Triclinic La4MnFe3O12 from first principles

The starting structure is that of La4Fe3NiO12 (P-1), with Ni replaced by Mn.

VASP relaxed the atoms and the lattice in PBE+U, with PBE PAW potentials (O, Mn_pv, Fe_pv, La), a 520 eV cutoff, Gaussian smearing of 0.05 eV, U = 3.9 eV on Mn d, U = 5.3 eV on Fe d and 4×4×3 k-points along the computed cell's own vectors. r2SCAN was run once at that geometry, with no U, from the same starting spins. The spins are collinear and spin–orbit coupling is left out, so no moment has an orbital part. An atom's moment is the part within a sphere round it, so the atoms' moments needn't add up to the cell's. In a test, such moments on V to Ni lay typically 0.2 to 0.4 μB from measured ordered moments. In a test, a search of spin orders like the one below ended with antiparallel spins for three in four known antiferromagnets, and with parallel ones for seven in eight ferromagnets.

Computing times, on virtual CPUs of a shared Intel Xeon server
Method | k-points | Work | Runs | Total CPU time
PBE+U (VASP) | 4×4×3 | 1 cell of 20 atoms, relaxed | 7 | 4.3 h
r2SCAN (VASP) | 4×4×3 | 1 cell of 20 atoms, fixed geometry | 1 | 78 min
A total includes any relaxation, mostly from another method's geometry, and further runs for band edges, spin states, other properties or references, whose cells and meshes can differ.

The PBE+U formation energy is against the pure elements, each relaxed by the same method but with no U on Mn or Fe. It includes the fitted corrections of Wang et al. (2021) that the Materials Project uses: −0.687 eV for each O, −1.668 eV for each Mn and −2.256 eV for each Fe. In a test on known compounds, such values lay typically 0.05 eV per atom from measured enthalpies, and over 0.18 in one case of ten. It doesn't show whether the crystal is stable against other compounds.

The crystal is triclinic (P-1). Its 20-atom cell in POSCAR format:
La4MnFe3O12
1.0
5.5768 -0.0613 0.0066
-0.0718 5.7086 -0.0181
0.0091 -0.0398 7.8713
O Mn Fe La
12 1 3 4
Direct
0.5818 0.0199 0.2508
0.9171 0.52 0.246
0.4182 0.9801 0.7492
0.0829 0.48 0.754
0.2165 0.1957 0.0455
0.2872 0.7106 0.4563
0.788 0.7871 0.5425
0.7143 0.3029 0.9569
0.7835 0.8043 0.9545
0.7128 0.2894 0.5437
0.212 0.2129 0.4575
0.2857 0.6971 0.0431
0 0.5 0
0.5 0 0.5
0 0.5 0.5
0.5 0 0
0.4883 0.4548 0.2498
0.0074 0.9555 0.2493
0.5117 0.5452 0.7502
0.9926 0.0445 0.7507

Spin moments in μB, in the same order of atoms:
PBE+U: 0.00 0.08 0.00 0.08 0.06 0.01 0.00 0.08 0.06 0.01 0.00 0.08 −3.72 −4.21 4.22 4.22 0.00 0.00 0.00 0.00
r2SCAN: 0.00 0.08 0.00 0.08 0.07 0.02 0.00 0.08 0.07 0.02 0.00 0.08 −3.53 −3.99 4.01 4.01 0.00 0.00 0.00 0.00

Property | Method and value
Net spin moment of the 20-atom cell | PBE+U gives 1.00 μB, r2SCAN gives 1.00 μB
Formation energy | PBE+U gives −2.898 eV/atom
Volume | PBE+U gives 12.53 Å³ per atom

In PBE+U the state given has antiparallel spins that don't cancel, and a gap at the computed k-points. Its spins started with sizes of 5 μB on Mn and 5 μB on Fe. The crystal was first relaxed from a start with parallel spins, and two other patterns of signs were then tried at that geometry. The lower lay 113 meV per atom of Fe or Mn below the first state, so it was relaxed in its turn and is the one given. The first had parallel spins, with a net moment of 19.00 μB for this cell. An order that wasn't tried may lie lower. The relaxation kept the symmetry of the atoms and their starting spins. Any distortions of under 0.02 Å were then averaged out.